SrCu2Si (P63/mmc)

This crystal was modelled from CaCu2Si (P63/mmc) by replacing Ca by Sr.

How was it computed?
Structure relaxed by r2SCAN in our DFT code. Relaxed separately: the hybrid HSE06 (our DFT code), PBEsol (our DFT code) and the machine-learned potential PET-MAD-S 1.6.

Computing times, on virtual CPUs of a shared AMD EPYC server
Method | k-points | One run
r2SCAN (our DFT code) | 11×11×4 | 48 s on 1 CPU
PBEsol (our DFT code) | 11×11×4 | 33 s on 1 CPU
r2SCAN+SOC (our DFT code) | 11×11×4 | 58 s on 2 CPUs
OFR2 (VASP) | 11×11×4 | not given
HSE06 (our DFT code) | 9×9×3 | 40 s on 6 CPUs
PET-MAD-S 1.6 | n/a | under 1 s on 1 CPU
One run is the wall time to compute the 8-atom cell from scratch, at fixed geometry with those k-points, plus any analysis of its bands, orbitals and charges, which differs between methods.

The resistivity is only the part that phonons cause in a perfect, ordered crystal, by the Boltzmann equation with harmonic phonons and no thermal expansion. In tests, half of 74 compounds measured 1.1 to 2 times r2SCAN's value, or 1.2 to 2.1 times PBEsol's, in part from their defects. A quarter measured more, carbides often several times as much, and a few about a third less than was computed. The mean over directions is the inverse of the mean conductivity, and is near a polycrystal's value. HSE06 tends to make a metal's bands too wide and its moments too large, so a GGA is often nearer to measurement. The density of states is a broadened average over interpolated bands, and can be 20% or more from the value at the Fermi level itself.

Where are the atoms?
Hexagonal, P63/mmc (No. 194), with a = 4.128 Å, c = 10.589 Å
Si 2a (0, 0, 0)
Sr 2c (1/3, 2/3, 1/4)
Cu 4f (2/3, 1/3, 0.0357)

What does the calculation predict?
Property | r2SCAN | HSE06 | PBEsol | PET-MAD-S 1.6
Formation energy (eV/atom) | −0.320 | −0.292 | −0.310 | −0.326
Volume per atom (Å³) | 19.53 | 19.97 | 19.11 | 19.69
Resistivity from phonons at 300 K (mean over directions), in μΩ cm | 15.1 | n/a | 14.6 | n/a
Bulk modulus (GPa) | n/a | 63 | 70 | 71
Density of states at E_F (states/eV per atom) | 0.33 | 0.26 | 0.36 | n/a
Shear modulus (GPa) | n/a | n/a | 34 | 38
Debye temperature from elasticity (K) | n/a | n/a | 316 | 335
Highest phonon at Γ (cm⁻¹) | n/a | n/a | 333 | 337

It has no band gap in r2SCAN. It has none in HSE06 either.

What is known of its stability?
At 0 K, r2SCAN finds no imaginary vibration in a supercell of 256 atoms.